Relaxed structures: SrCu2SiS4

Hydrostatic pressure was applied to SrCu2SiS4. The atoms and the lattice relaxed at each pressure.

SrCu2SiS4 (P-42c), relaxed in HSE06 (VASP):
{"group": "P-42c", "cell": {"a": 5.472, "c": 11.524}, "sites": [["Cu", "2b", 0, 0.5, 0.75], ["Cu", "2f", 0.5, 0.5, 0], ["S", "8n", 0.1945, 0.2653, 0.6012], ["Si", "2e", 0, 0, 0], ["Sr", "2d", 0, 0.5, 0.25]]}

SrCu2SiS4 (P-42c), at 1.5 GPa, relaxed in HSE06 (VASP):
{"group": "P-42c", "cell": {"a": 5.432, "c": 11.477}, "sites": [["Cu", "2b", 0, 0.5, 0.75], ["Cu", "2f", 0.5, 0.5, 0], ["S", "8n", 0.195, 0.2667, 0.6013], ["Si", "2e", 0, 0, 0], ["Sr", "2d", 0, 0.5, 0.25]]}

SrCu2SiS4 (P-42c), at 1.5 GPa, relaxed in PBEsol (VASP):
{"group": "P-42c", "cell": {"a": 5.339, "c": 11.336}, "sites": [["Cu", "2b", 0, 0.5, 0.75], ["Cu", "2f", 0.5, 0.5, 0], ["S", "8n", 0.198, 0.2761, 0.6022], ["Si", "2e", 0, 0, 0], ["Sr", "2d", 0, 0.5, 0.25]]}

SrCu2SiS4 (P-42c), at 1.5 GPa, relaxed in r2SCAN (VASP):
{"group": "P-42c", "cell": {"a": 5.398, "c": 11.38}, "sites": [["Cu", "2b", 0, 0.5, 0.75], ["Cu", "2f", 0.5, 0.5, 0], ["S", "8n", 0.1961, 0.2717, 0.6015], ["Si", "2e", 0, 0, 0], ["Sr", "2d", 0, 0.5, 0.25]]}

SrCu2SiS4 (P-42c), at 3 GPa, relaxed in HSE06 (VASP):
{"group": "P-42c", "cell": {"a": 5.379, "c": 11.414}, "sites": [["Cu", "2b", 0, 0.5, 0.75], ["Cu", "2f", 0.5, 0.5, 0], ["S", "8n", 0.1957, 0.2684, 0.6015], ["Si", "2e", 0, 0, 0], ["Sr", "2d", 0, 0.5, 0.25]]}

SrCu2SiS4 (P-42c), at 3 GPa, relaxed in PBEsol (VASP):
{"group": "P-42c", "cell": {"a": 5.297, "c": 11.297}, "sites": [["Cu", "2b", 0, 0.5, 0.75], ["Cu", "2f", 0.5, 0.5, 0], ["S", "8n", 0.1984, 0.2769, 0.6023], ["Si", "2e", 0, 0, 0], ["Sr", "2d", 0, 0.5, 0.25]]}

SrCu2SiS4 (P-42c), at 3 GPa, relaxed in r2SCAN (VASP):
{"group": "P-42c", "cell": {"a": 5.356, "c": 11.334}, "sites": [["Cu", "2b", 0, 0.5, 0.75], ["Cu", "2f", 0.5, 0.5, 0], ["S", "8n", 0.1966, 0.2728, 0.6017], ["Si", "2e", 0, 0, 0], ["Sr", "2d", 0, 0.5, 0.25]]}

SrCu2SiS4 (P-42c), at 4.5 GPa, relaxed in HSE06 (VASP):
{"group": "P-42c", "cell": {"a": 5.332, "c": 11.37}, "sites": [["Cu", "2b", 0, 0.5, 0.75], ["Cu", "2f", 0.5, 0.5, 0], ["S", "8n", 0.1962, 0.2697, 0.6017], ["Si", "2e", 0, 0, 0], ["Sr", "2d", 0, 0.5, 0.25]]}

SrCu2SiS4 (P-42c), at 4.5 GPa, relaxed in PBEsol (VASP):
{"group": "P-42c", "cell": {"a": 5.258, "c": 11.266}, "sites": [["Cu", "2b", 0, 0.5, 0.75], ["Cu", "2f", 0.5, 0.5, 0], ["S", "8n", 0.1987, 0.2777, 0.6025], ["Si", "2e", 0, 0, 0], ["Sr", "2d", 0, 0.5, 0.25]]}

SrCu2SiS4 (P-42c), at 4.5 GPa, relaxed in r2SCAN (VASP):
{"group": "P-42c", "cell": {"a": 5.316, "c": 11.29}, "sites": [["Cu", "2b", 0, 0.5, 0.75], ["Cu", "2f", 0.5, 0.5, 0], ["S", "8n", 0.197, 0.2738, 0.6018], ["Si", "2e", 0, 0, 0], ["Sr", "2d", 0, 0.5, 0.25]]}

SrCu2SiS4 (P-42c), at 6 GPa, relaxed in HSE06 (VASP):
{"group": "P-42c", "cell": {"a": 5.297, "c": 11.324}, "sites": [["Cu", "2b", 0, 0.5, 0.75], ["Cu", "2f", 0.5, 0.5, 0], ["S", "8n", 0.1965, 0.2707, 0.6019], ["Si", "2e", 0, 0, 0], ["Sr", "2d", 0, 0.5, 0.25]]}

SrCu2SiS4 (P-42c), at 6 GPa, relaxed in PBEsol (VASP):
{"group": "P-42c", "cell": {"a": 5.22, "c": 11.242}, "sites": [["Cu", "2b", 0, 0.5, 0.75], ["Cu", "2f", 0.5, 0.5, 0], ["S", "8n", 0.1991, 0.2784, 0.6026], ["Si", "2e", 0, 0, 0], ["Sr", "2d", 0, 0.5, 0.25]]}

SrCu2SiS4 (P-42c), at 6 GPa, relaxed in r2SCAN (VASP):
{"group": "P-42c", "cell": {"a": 5.28, "c": 11.253}, "sites": [["Cu", "2b", 0, 0.5, 0.75], ["Cu", "2f", 0.5, 0.5, 0], ["S", "8n", 0.1974, 0.2747, 0.602], ["Si", "2e", 0, 0, 0], ["Sr", "2d", 0, 0.5, 0.25]]}
